Monoclinic Lu4O3S3 from first principles

This crystal was derived from Y4O3S3 (Pm; itself made from La2O3 by substitution) by replacing Y by Lu.

Method
VASP relaxed the cell in PBEsol, with PBE PAW potentials (O, S, Lu), a 520 eV cutoff, Gaussian smearing of 0.02 eV. That geometry also served for r2SCAN (VASP). A copy was also relaxed with the machine-learned potential MACE-MPA-0.

Computing times, on virtual CPUs of a shared server
Method | k-points | One run
PBEsol (VASP) | 4×7×3 | 3.9 min on 2 CPUs
r2SCAN (VASP) | 4×7×3 | 6.2 min on 2 CPUs
MACE-MPA-0 | n/a | under 1 s on 1 CPU
One run is the wall time to compute the 10-atom cell from scratch, at fixed geometry with those k-points, plus any analysis of its bands, orbitals and charges, which differs between methods.

The formation energy's elemental references include the S8 molecule.

Structure
The crystal is monoclinic (Pm). Its primitive cell in POSCAR format:
Lu4O3S3
1.0
6.2678 0 0.2885
0 3.6756 0
0.3125 0 7.5633
O S Lu
3 3 4
Direct
0.0613 0 0.0717
0.6159 0 0.3189
0.3744 0.5 0.1571
0.7692 0.5 0.8397
0.3138 0 0.6741
0.974 0.5 0.436
0.1878 0.5 0.9245
0.7246 0 0.5974
0.2614 0 0.2991
0.7176 0.5 0.1814

Stability
At 0 K, MACE-MPA-0 finds no imaginary vibration in a supercell of 40 atoms.

Properties
Property | Method and value
Band gap (eV) | PBEsol gives 2.06, r2SCAN gives 2.55
Formation energy (eV/atom) | PBEsol gives −2.781, MACE-MPA-0 gives −2.880
Volume per atom (Å³) | PBEsol gives 17.39, MACE-MPA-0 gives 18.44
Bulk modulus (GPa) | MACE-MPA-0 gives 60
Harmonic-mean electron mass (m_e) | PBEsol gives 0.708

In PBEsol the gap is nearly direct; the valence edge is mainly S p; the conduction edge is mainly Lu d.